ReFe2Al (Fm-3m)

This crystal was built from MnFe2Al (I4/mmm; itself made from Ni2MnGa by substitution) by replacing Mn by Re.

Method
We optimised the atoms and lattice with plane-wave LDA in VASP, keeping the symmetry. We then ran all-electron PBEsol (FLEUR) on the result. For comparison we relaxed it with the machine-learned potential PET-OMat-S.

Computing times, on virtual CPUs of a shared server
Method | k-points | One run
LDA (VASP) | 11×11×11 | not given
PBEsol (FLEUR) | 11×11×11 | 15 min on 8 CPUs
PET-OMat-S | n/a | under 1 s on 1 CPU
One run is the wall time to compute the 8-atom cell from scratch, at fixed geometry with those k-points, plus any analysis of its bands, orbitals and charges, which differs between methods.

The density of states is a broadened average over interpolated bands, and can be 20% or more from the value at the Fermi level itself. Bulk ReFe2Al was computed with one antiparallel order, which can lower its symmetry. At its relaxed geometry under LDA, the parallel order ends within 15 meV per magnetic atom, so the true order is left open.

Structure
The crystal is cubic (Fm-3m). Its 8-atom cell in JSON:
{"lattice_angstrom": [[0.0, 0.0, -4.0501], [3.5075, 0.0, 2.0251], [-1.1692, -6.6139, 2.0251]], "species": ["Al", "Al", "Re", "Re", "Fe", "Fe", "Fe", "Fe"], "fractional": [[0.0, 0.0, 0.0], [0.0, 0.5, 0.5], [0.5, 0.25, 0.75], [0.5, 0.75, 0.25], [0.25, 0.625, 0.875], [0.75, 0.875, 0.625], [0.25, 0.125, 0.375], [0.75, 0.375, 0.125]]}

Stability
At 0 K, PET-OMat-S finds no imaginary vibration in a supercell of 32 atoms.

Properties
Property | LDA | PET-OMat-S | PBEsol
Formation energy (eV/atom) | −0.205 | −0.113 | n/a
Spin moment per atom (μB) | 0.40 | n/a | 0.42
Volume per atom (Å³) | 11.74 | 12.36 | n/a
Bulk modulus (GPa) | n/a | 231 | n/a
Density of states within 0.4 eV of E_F (states/eV per atom) | 1.04 | n/a | 0.94

It has no band gap in LDA, and the states at the Fermi level are mainly Fe d and Re d.